Relaxed structures: TaNb4N5

Biaxial strain was applied to TaNb4N5 in the (11-20) plane. Positive strain is tensile. The atoms and the rest of the lattice relaxed, so that the only stress is the imposed one.

TaNb4N5 (P-6m2), relaxed in r2SCAN (VASP):
{"group": "P-6m2", "cell": {"a": 2.95, "c": 14.397}, "sites": [["N", "1d", "1/3", "2/3", 0.5], ["N", "2h", "1/3", "2/3", 0.0994], ["N", "2h", "1/3", "2/3", 0.3], ["Nb", "2i", "2/3", "1/3", 0.2002], ["Nb", "2i", "2/3", "1/3", 0.4001], ["Ta", "1e", "2/3", "1/3", 0]]}

TaNb4N5 (P-6m2), -2.4% biaxial strain in the (11-20) plane, relaxed in r2SCAN (VASP):
{"group": "Amm2", "cell": {"a": 14.051, "b": 2.995, "c": 4.988}, "sites": [["N", "2b", 0.5, 0, 0.332], ["N", "4c", 0.0996, 0, 0.3323], ["N", "4c", 0.3002, 0, 0.3322], ["Nb", "4c", 0.2003, 0, 0.6678], ["Nb", "4c", 0.4001, 0, 0.6679], ["Ta", "2a", 0, 0, 0.6675]]}

TaNb4N5 (P-6m2), -2.4% biaxial strain in the (11-20) plane, relaxed in PBEsol (VASP):
{"group": "Amm2", "cell": {"a": 13.953, "b": 2.98, "c": 4.957}, "sites": [["N", "2b", 0.5, 0, 0.3317], ["N", "4c", 0.0998, 0, 0.332], ["N", "4c", 0.3002, 0, 0.3318], ["Nb", "4c", 0.2004, 0, 0.6682], ["Nb", "4c", 0.4001, 0, 0.6682], ["Ta", "2a", 0, 0, 0.6681]]}

TaNb4N5 (P-6m2), -1.2% biaxial strain in the (11-20) plane, relaxed in r2SCAN (VASP):
{"group": "Amm2", "cell": {"a": 14.224, "b": 2.972, "c": 5.049}, "sites": [["N", "2b", 0.5, 0, 0.3328], ["N", "4c", 0.0995, 0, 0.3329], ["N", "4c", 0.3001, 0, 0.3329], ["Nb", "4c", 0.2002, 0, 0.6671], ["Nb", "4c", 0.4001, 0, 0.6672], ["Ta", "2a", 0, 0, 0.667]]}

TaNb4N5 (P-6m2), -1.2% biaxial strain in the (11-20) plane, relaxed in PBEsol (VASP):
{"group": "Amm2", "cell": {"a": 14.125, "b": 2.955, "c": 5.018}, "sites": [["N", "2b", 0.5, 0, 0.3325], ["N", "4c", 0.0998, 0, 0.3328], ["N", "4c", 0.3002, 0, 0.3327], ["Nb", "4c", 0.2004, 0, 0.6673], ["Nb", "4c", 0.4001, 0, 0.6673], ["Ta", "2a", 0, 0, 0.6672]]}

TaNb4N5 (P-6m2), +1.2% biaxial strain in the (11-20) plane, relaxed in r2SCAN (VASP):
{"group": "Amm2", "cell": {"a": 14.57, "b": 2.931, "c": 5.172}, "sites": [["N", "2b", 0.5, 0, 0.6665], ["N", "4c", 0.0993, 0, 0.6666], ["N", "4c", 0.3, 0, 0.6665], ["Nb", "4c", 0.2002, 0, 0.3335], ["Nb", "4c", 0.4001, 0, 0.3335], ["Ta", "2a", 0, 0, 0.3334]]}

TaNb4N5 (P-6m2), +1.2% biaxial strain in the (11-20) plane, relaxed in PBEsol (VASP):
{"group": "Amm2", "cell": {"a": 14.468, "b": 2.913, "c": 5.14}, "sites": [["N", "2b", 0.5, 0, 0.6663], ["N", "4c", 0.0996, 0, 0.6664], ["N", "4c", 0.3001, 0, 0.6663], ["Nb", "4c", 0.2003, 0, 0.3337], ["Nb", "4c", 0.4001, 0, 0.3337], ["Ta", "2a", 0, 0, 0.3336]]}

TaNb4N5 (P-6m2), +2.4% biaxial strain in the (11-20) plane, relaxed in r2SCAN (VASP):
{"group": "Amm2", "cell": {"a": 14.742, "b": 2.916, "c": 5.233}, "sites": [["N", "2b", 0.5, 0, 0.6666], ["N", "4c", 0.0992, 0, 0.6668], ["N", "4c", 0.3, 0, 0.6667], ["Nb", "4c", 0.2001, 0, 0.3334], ["Nb", "4c", 0.4001, 0, 0.3333], ["Ta", "2a", 0, 0, 0.3331]]}

TaNb4N5 (P-6m2), +2.4% biaxial strain in the (11-20) plane, relaxed in PBEsol (VASP):
{"group": "Amm2", "cell": {"a": 14.64, "b": 2.896, "c": 5.201}, "sites": [["N", "2b", 0.5, 0, 0.6663], ["N", "4c", 0.0995, 0, 0.6665], ["N", "4c", 0.3001, 0, 0.6663], ["Nb", "4c", 0.2003, 0, 0.3337], ["Nb", "4c", 0.4001, 0, 0.3336], ["Ta", "2a", 0, 0, 0.3335]]}

TaNb4N5 (P-6m2), +2.4% biaxial strain in the (11-20) plane, other dimensions held, relaxed in r2SCAN (VASP):
{"group": "Amm2", "cell": {"a": 14.742, "b": 2.95, "c": 5.233}, "sites": [["N", "2b", 0.5, 0, 0.6667], ["N", "4c", 0.0992, 0, 0.6668], ["N", "4c", 0.3, 0, 0.6667], ["Nb", "4c", 0.2001, 0, 0.3333], ["Nb", "4c", 0.4001, 0, 0.3333], ["Ta", "2a", 0, 0, 0.3331]]}

TaNb4N5 (P-6m2), +2.4% biaxial strain in the (11-20) plane, other dimensions held, relaxed in PBEsol (VASP):
{"group": "Amm2", "cell": {"a": 14.64, "b": 2.932, "c": 5.201}, "sites": [["N", "2b", 0.5, 0, 0.6664], ["N", "4c", 0.0994, 0, 0.6666], ["N", "4c", 0.3001, 0, 0.6665], ["Nb", "4c", 0.2003, 0, 0.3335], ["Nb", "4c", 0.4001, 0, 0.3335], ["Ta", "2a", 0, 0, 0.3334]]}
